Tetragonal Ca2SrHf2O7 from first principles

Ca2SrHf2O7 was modelled from Ba2SrHf2O7 (I4/mmm) by replacing Ba by Ca.

Structure relaxed by HSE06 in our DFT code. Relaxed separately: r2SCAN (our DFT code), the hybrid HISS+SOC (our DFT code) and the machine-learned potential PET-MAD-S 1.6.

Computing times, on virtual CPUs of a shared AMD EPYC server
Method | k-points | One run
HSE06 (our DFT code) | 4×4×4 | 1.7 min on 2 CPUs
r2SCAN (our DFT code) | 6×6×6 | 59 s on 1 CPU
MS2 (VASP) | 6×6×6 | not given
HISS+SOC (our DFT code) | 4×4×4 | 2.8 min on 16 CPUs
PET-MAD-S 1.6 | n/a | 1.2 s on 1 CPU
One run is the wall time to compute the 12-atom cell from scratch, at fixed geometry with those k-points, plus any analysis of its bands, orbitals and charges, which differs between methods. Semilocal runs correct the energies, forces and stresses of HSE06 (our DFT code) and HISS+SOC (our DFT code) for a coarse k-mesh, and a single run's time leaves them out.

HISS is a doubly range-separated hybrid on PBE, with exact exchange only at middle range. The HSE06 k-mesh is coarse, which can put its gap about 0.05 eV off.

The crystal is tetragonal, I4/mmm (No. 139), with a = 4.095 Å, c = 20.169 Å. Its sites are O 2b (0, 0, 1/2), 4e (0, 0, 0.2953), 8g (0, 1/2, 0.1026); Sr 2a (0, 0, 0); Ca 4e (0, 0, 0.1877); Hf 4e (0, 0, 0.3960). Hf has 6 O at 2.03 to 2.10 Å.

Property | HSE06 | r2SCAN | HISS+SOC | PET-MAD-S 1.6
Band gap (eV) | 5.11 | 4.11 | 5.97 | n/a
Formation energy (eV/atom) | −3.289 | −3.482 | n/a | n/a
Volume per atom (Å³) | 14.09 | 14.06 | 13.97 | 14.04
Harmonic-mean electron mass (m_e) | n/a | 0.518 | 0.496 | n/a
Harmonic-mean hole mass (m_e) | n/a | 1.41 | 1.31 | n/a
Highest TO phonon at Γ (cm⁻¹) | 766 | 761 | n/a | 772

In HSE06 the gap is indirect. HLE16 in the program VASP disagrees on the harmonic-mean hole mass, giving 1.80 m_e.

At 0 K, HSE06 finds it unstable, with imaginary vibration at the zone centre (down to 111i cm⁻¹).